Relaxed structures: W2CSi

In W2CSi, every W atom was replaced by Nb or Mo. Each began in the structure of W2CSi, and the atoms and the lattice relaxed within its symmetry.

W2CSi (Pmm2), relaxed in LDA (GPAW):
{"group": "Pmm2", "cell": {"a": 2.823, "b": 2.949, "c": 6.084}, "sites": [["C", "1c", 0.5, 0, 0.6668], ["Si", "1d", 0.5, 0.5, 0.1901], ["W", "1a", 0, 0, 0.9326], ["W", "1b", 0, 0.5, 0.5438]]}

W2CSi (Pmm2), relaxed in rMS-RPBEl (VASP):
{"group": "Pmm2", "cell": {"a": 2.842, "b": 2.981, "c": 6.168}, "sites": [["C", "1c", 0.5, 0, 0.667], ["Si", "1d", 0.5, 0.5, 0.19], ["W", "1a", 0, 0, 0.9326], ["W", "1b", 0, 0.5, 0.5437]]}

W2CSi (Pmm2), relaxed in HSE12+SOC (our DFT code):
{"group": "Pmm2", "cell": {"a": 2.805, "b": 2.992, "c": 6.154}, "sites": [["C", "1c", 0.5, 0, 0.6661], ["Si", "1d", 0.5, 0.5, 0.1897], ["W", "1a", 0, 0, 0.932], ["W", "1b", 0, 0.5, 0.5455]]}

W2CSi (Pmm2), relaxed in WC (SIESTA):
{"group": "Pmm2", "cell": {"a": 2.848, "b": 2.978, "c": 6.142}, "sites": [["C", "1c", 0.5, 0, 0.6667], ["Si", "1d", 0.5, 0.5, 0.1902], ["W", "1a", 0, 0, 0.9331], ["W", "1b", 0, 0.5, 0.5433]]}

Nb2CSi (Pmm2), unstable to distortion according to a learned potential, relaxed in PBEsol (our DFT code):
{"group": "Pmm2", "cell": {"a": 2.883, "b": 2.967, "c": 6.638}, "sites": [["C", "1c", 0.5, 0, 0.6678], ["Nb", "1a", 0, 0, 0.9228], ["Nb", "1b", 0, 0.5, 0.5445], ["Si", "1d", 0.5, 0.5, 0.1983]]}

Nb2CSi (Pmm2), unstable to distortion according to a learned potential, relaxed in LDA (GPAW):
{"group": "Pmm2", "cell": {"a": 2.861, "b": 2.95, "c": 6.582}, "sites": [["C", "1c", 0.5, 0, 0.6673], ["Nb", "1a", 0, 0, 0.9226], ["Nb", "1b", 0, 0.5, 0.5451], ["Si", "1d", 0.5, 0.5, 0.1984]]}

Nb2CSi (Pmm2), unstable to distortion according to a learned potential, relaxed in rMS-RPBEl (VASP):
{"group": "Pmm2", "cell": {"a": 2.899, "b": 2.983, "c": 6.686}, "sites": [["C", "1c", 0.5, 0, 0.6681], ["Nb", "1a", 0, 0, 0.9226], ["Nb", "1b", 0, 0.5, 0.5448], ["Si", "1d", 0.5, 0.5, 0.1979]]}

Nb2CSi (Pmm2), unstable to distortion according to a learned potential, relaxed in HSE06 (our DFT code):
{"group": "Pmm2", "cell": {"a": 2.887, "b": 2.952, "c": 6.699}, "sites": [["C", "1c", 0.5, 0, 0.6703], ["Nb", "1a", 0, 0, 0.9213], ["Nb", "1b", 0, 0.5, 0.5441], ["Si", "1d", 0.5, 0.5, 0.1976]]}

Nb2CSi (Pmm2), unstable to distortion according to a learned potential, relaxed in HSE12+SOC (our DFT code):
{"group": "Pmm2", "cell": {"a": 2.883, "b": 2.948, "c": 6.697}, "sites": [["C", "1c", 0.5, 0, 0.6703], ["Nb", "1a", 0, 0, 0.9211], ["Nb", "1b", 0, 0.5, 0.5443], ["Si", "1d", 0.5, 0.5, 0.1976]]}

Nb2CSi (Pmm2), unstable to distortion according to a learned potential, relaxed in WC (SIESTA):
{"group": "Pmm2", "cell": {"a": 2.894, "b": 2.979, "c": 6.647}, "sites": [["C", "1c", 0.5, 0, 0.6675], ["Nb", "1a", 0, 0, 0.9231], ["Nb", "1b", 0, 0.5, 0.5443], ["Si", "1d", 0.5, 0.5, 0.1984]]}

Mo2CSi (Pmm2), relaxed in PBEsol (our DFT code):
{"group": "Pmm2", "cell": {"a": 2.93, "b": 2.998, "c": 5.746}, "sites": [["C", "1c", 0.5, 0, 0.6662], ["Mo", "1a", 0, 0, 0.9466], ["Mo", "1b", 0, 0.5, 0.5379], ["Si", "1d", 0.5, 0.5, 0.1827]]}

Mo2CSi (Pmm2), relaxed in LDA (GPAW):
{"group": "Pmm2", "cell": {"a": 2.908, "b": 2.979, "c": 5.719}, "sites": [["C", "1c", 0.5, 0, 0.666], ["Mo", "1a", 0, 0, 0.9457], ["Mo", "1b", 0, 0.5, 0.5386], ["Si", "1d", 0.5, 0.5, 0.183]]}

Mo2CSi (Pmm2), relaxed in rMS-RPBEl (VASP):
{"group": "Pmm2", "cell": {"a": 2.94, "b": 3.019, "c": 5.788}, "sites": [["C", "1c", 0.5, 0, 0.6667], ["Mo", "1a", 0, 0, 0.9467], ["Mo", "1b", 0, 0.5, 0.5379], ["Si", "1d", 0.5, 0.5, 0.1821]]}

Mo2CSi (Pmm2), relaxed in HSE06 (our DFT code):
{"group": "Pmm2", "cell": {"a": 2.931, "b": 2.999, "c": 5.73}, "sites": [["C", "1c", 0.5, 0, 0.6676], ["Mo", "1a", 0, 0, 0.9481], ["Mo", "1b", 0, 0.5, 0.5371], ["Si", "1d", 0.5, 0.5, 0.1805]]}

Mo2CSi (Pmm2), relaxed in HSE12+SOC (our DFT code):
{"group": "Pmm2", "cell": {"a": 2.929, "b": 2.994, "c": 5.716}, "sites": [["C", "1c", 0.5, 0, 0.668], ["Mo", "1a", 0, 0, 0.9485], ["Mo", "1b", 0, 0.5, 0.5369], ["Si", "1d", 0.5, 0.5, 0.1799]]}

Mo2CSi (Pmm2), relaxed in WC (SIESTA):
{"group": "Pmm2", "cell": {"a": 2.94, "b": 3.003, "c": 5.772}, "sites": [["C", "1c", 0.5, 0, 0.6663], ["Mo", "1a", 0, 0, 0.9463], ["Mo", "1b", 0, 0.5, 0.5377], ["Si", "1d", 0.5, 0.5, 0.183]]}

Nb2CSi (Pmm2), held on the lattice of W2CSi, relaxed in r2SCAN (our DFT code):
{"group": "Pmm2", "cell": {"a": 2.834, "b": 3.005, "c": 6.145}, "sites": [["C", "1c", 0.5, 0, 0.6607], ["Nb", "1a", 0, 0, 0.9367], ["Nb", "1b", 0, 0.5, 0.5413], ["Si", "1d", 0.5, 0.5, 0.1947]]}

Nb2CSi (Pmm2), held on the lattice of W2CSi, relaxed in PBEsol (our DFT code):
{"group": "Pmm2", "cell": {"a": 2.839, "b": 2.971, "c": 6.122}, "sites": [["C", "1c", 0.5, 0, 0.6615], ["Nb", "1a", 0, 0, 0.9361], ["Nb", "1b", 0, 0.5, 0.5402], ["Si", "1d", 0.5, 0.5, 0.1955]]}

Nb2CSi (Pmm2), held on the lattice of W2CSi, relaxed in LDA (GPAW):
{"group": "Pmm2", "cell": {"a": 2.825, "b": 2.95, "c": 6.078}, "sites": [["C", "1c", 0.5, 0, 0.6617], ["Nb", "1a", 0, 0, 0.9356], ["Nb", "1b", 0, 0.5, 0.5405], ["Si", "1d", 0.5, 0.5, 0.1955]]}

Nb2CSi (Pmm2), held on the lattice of W2CSi, relaxed in rMS-RPBEl (VASP):
{"group": "Pmm2", "cell": {"a": 2.844, "b": 2.98, "c": 6.165}, "sites": [["C", "1c", 0.5, 0, 0.6615], ["Nb", "1a", 0, 0, 0.9353], ["Nb", "1b", 0, 0.5, 0.5406], ["Si", "1d", 0.5, 0.5, 0.1959]]}

Nb2CSi (Pmm2), held on the lattice of W2CSi, relaxed in HSE06 (our DFT code):
{"group": "Pmm2", "cell": {"a": 2.81, "b": 2.997, "c": 6.16}, "sites": [["C", "1c", 0.5, 0, 0.6603], ["Nb", "1a", 0, 0, 0.9346], ["Nb", "1b", 0, 0.5, 0.5424], ["Si", "1d", 0.5, 0.5, 0.1959]]}

Nb2CSi (Pmm2), held on the lattice of W2CSi, relaxed in HSE12+SOC (our DFT code):
{"group": "Pmm2", "cell": {"a": 2.805, "b": 2.991, "c": 6.156}, "sites": [["C", "1c", 0.5, 0, 0.6603], ["Nb", "1a", 0, 0, 0.9345], ["Nb", "1b", 0, 0.5, 0.5424], ["Si", "1d", 0.5, 0.5, 0.1961]]}

Nb2CSi (Pmm2), held on the lattice of W2CSi, relaxed in WC (SIESTA):
{"group": "Pmm2", "cell": {"a": 2.849, "b": 2.979, "c": 6.138}, "sites": [["C", "1c", 0.5, 0, 0.6617], ["Nb", "1a", 0, 0, 0.9363], ["Nb", "1b", 0, 0.5, 0.54], ["Si", "1d", 0.5, 0.5, 0.1954]]}
